Cubic Cu2Si from first principles

Cu2Si was built from Mg2Ge (Fm-3m) by replacing Mg by Cu, then replacing Ge by Si.

r2SCAN: meta-GGA DFT (our DFT code), gave the structure
HSE06: hybrid DFT (our DFT code), relaxed for itself
PBEsol: plane-wave DFT (our DFT code), relaxed for itself
RPA@r2SCAN: random-phase approximation (VASP), at the r2SCAN geometry

Computing times, on virtual CPUs of a shared AMD EPYC server
Method | k-points | One run
r2SCAN (our DFT code) | 11×11×11 | 16 s on 1 CPU
r2SCAN (GPAW) | 11×11×11 | not given
PBEsol (our DFT code) | 11×11×11 | 9 s on 1 CPU
r2SCAN-L (VASP) | 11×11×11 | not given
SCAN (GPAW) | 11×11×11 | not given
HSE06 (our DFT code) | 9×9×9 | 40 s on 2 CPUs
RPA@r2SCAN (VASP) | n/a | not given
One run is the wall time to compute the 3-atom cell from scratch, at fixed geometry with those k-points, plus any analysis of its bands, orbitals and charges, which differs between methods. The RPA's time for a cell covers about twenty starts of its program, on the primitive cell and several k-meshes, which count as one run.

The RPA's numerical error is about 5 meV per atom in a crystal with a clear gap and 15 in one without, or at times three times that, so it doesn't resolve smaller differences. The Fermi velocity is from interpolated bands, which at times puts it 10 to 20% too low. HSE06 tends to make a metal's bands too wide and its moments too large, so a GGA is often nearer to measurement. The density of states is a broadened average over interpolated bands, and can be 20% or more from the value at the Fermi level itself.

{"space_group": "Fm-3m (No. 225)", "abc_angstrom": [5.48, 5.48, 5.48], "angles": [90, 90, 90], "sites": [["Cu", "8c", 0.25, 0.25, 0.25], ["Si", "4a", 0, 0, 0]]}

Formation energy (eV/atom): r2SCAN gives 0.068, HSE06 gives 0.124, PBEsol gives 0.035, RPA@r2SCAN gives 0.159
Volume per atom (Å³): r2SCAN gives 13.71, HSE06 gives 14.13, PBEsol gives 13.55
Bulk modulus (GPa): HSE06 gives 112, PBEsol gives 134
Density of states at E_F (states/eV per atom): r2SCAN gives 0.35, HSE06 gives 0.31, PBEsol gives 0.36
Shear modulus (GPa): HSE06 gives 33, PBEsol gives 36
Debye temperature from elasticity (K): HSE06 gives 325, PBEsol gives 337
Highest phonon at Γ (cm⁻¹): r2SCAN gives 335, HSE06 gives 315, PBEsol gives 338
Mean Fermi velocity (10⁵ m/s): r2SCAN gives 11.0, HSE06 gives 12.7, PBEsol gives 10.7

It has no band gap in r2SCAN. It has none in HSE06 either.

At 0 K, r2SCAN finds no imaginary vibration at the zone centre. In r2SCAN it is unstable against its elements.